Tetragonal V2FeAu from first principles

The starting structure is that of TiFe (Pm-3m), with half of the Fe replaced by Au and Ti replaced by V in one ordered arrangement.

We optimised the atoms and lattice with plane-wave PBEsol in VASP, keeping the symmetry. For comparison we relaxed it with the machine-learned potential PET-OMat-S.

Computing times, on virtual CPUs of a shared server
Method | k-points | One run
PBEsol (VASP) | 13×13×7 | 2.1 min on 2 CPUs
PET-OMat-S | n/a | under 1 s on 1 CPU
One run is the wall time to compute the 4-atom cell from scratch, at fixed geometry with those k-points, plus any analysis of its bands, orbitals and charges, which differs between methods.

A machine-learned potential finds that this structure, once disturbed, distorts and gains at least 76 meV per atom. The density of states is a broadened average over interpolated bands, and can be 20% or more from the value at the Fermi level itself. The Fermi velocity is from interpolated bands, which at times puts it 10 to 20% too low. Bulk V2FeAu was computed with parallel spins. At its relaxed geometry under PBEsol, the lower of two antiparallel starts ends within 15 meV per magnetic atom, so the true order is left open.

The crystal is tetragonal (P4/mmm). Its primitive cell in extended XYZ format, in Å:
4
Lattice="3.1289 0 0 0 3.1289 0 0 0 5.4657" pbc="T T T"
V 0 0 4.327
V 0 0 1.138
Fe 1.564 1.564 0
Au 1.564 1.564 2.733

Formation energy (eV/atom): PBEsol gives 0.023, PET-OMat-S gives 0.017
Spin moment per atom (μB): PBEsol gives 0.17
Volume per atom (Å³): PBEsol gives 13.38, PET-OMat-S gives 14.01
Bulk modulus (GPa): PET-OMat-S gives 162
Density of states at E_F (states/eV per atom): PBEsol gives 1.40
Mean Fermi velocity (10⁵ m/s): PBEsol gives 2.4

It has no band gap in PBEsol, and the states at the Fermi level are mainly V d and Fe d.

At 0 K, PET-OMat-S finds it unstable, with imaginary vibration in a supercell of 16 atoms (down to 50i cm⁻¹). In PBEsol it is unstable against its elements.